Crystal record: SrPbAs (Cmcm)

SrPbAs was derived from SrBiAs (Cmcm) by replacing Bi by Pb.

Method
Our DFT code relaxed the cell in PBEsol, with our DFT code's soft PAW datasets, plane waves to 420 eV, Gaussian smearing of 0.1 eV. That geometry also served for the hybrid HSE06 (our DFT code). A copy was also relaxed with the machine-learned potential PET-OMat-S.

Computing times, on virtual CPUs of a shared AMD EPYC server
Method | k-points | One run
PBEsol (our DFT code) | 8×8×8 | 54 s on 1 CPU
r2SCAN (GPAW) | 8×8×8 | not given
MS-B86bl (VASP) | 8×8×8 | not given
HSE06 (our DFT code) | 7×7×7 | 65 s on 8 CPUs
PET-OMat-S | n/a | under 1 s on 1 CPU
One run is the wall time to compute the 6-atom cell from scratch, at fixed geometry with those k-points, plus any analysis of its bands, orbitals and charges, which differs between methods.

A machine-learned potential finds that this structure, once disturbed, distorts and gains at least 91 meV per atom. PBEsol: This metal's shear constants change too much with the k-mesh or smearing to give. HSE06 tends to make a metal's bands too wide and its moments too large, so a GGA is often nearer to measurement. The density of states is a broadened average over interpolated bands, and can be 20% or more from the value at the Fermi level itself.

Structure
{"space_group": "Cmcm (No. 63)", "abc_angstrom": [4.728, 18.128, 3.941], "angles": [90, 90, 90], "sites": [["As", "4c", 0, 0.5488, 0.25], ["Sr", "4c", 0, 0.0922, 0.75], ["Pb", "4c", 0, 0.2747, 0.25]]}

Properties
Property | Method and value
Formation energy (eV/atom) | PBEsol gives −0.578, PET-OMat-S gives −0.563
Volume per atom (Å³) | PBEsol gives 28.15, PET-OMat-S gives 30.57
Bulk modulus (GPa) | PBEsol gives 41
Density of states at E_F (states/eV per atom) | PBEsol gives 0.38, HSE06 gives 0.31
Highest phonon at Γ (cm⁻¹) | PBEsol gives 161, PET-OMat-S gives 153

It has no band gap in PBEsol, and the states at the Fermi level are mainly Pb p and As p. It has none in HSE06 either.

Stability
At 0 K, PBEsol finds a vibration that is very soft or unstable.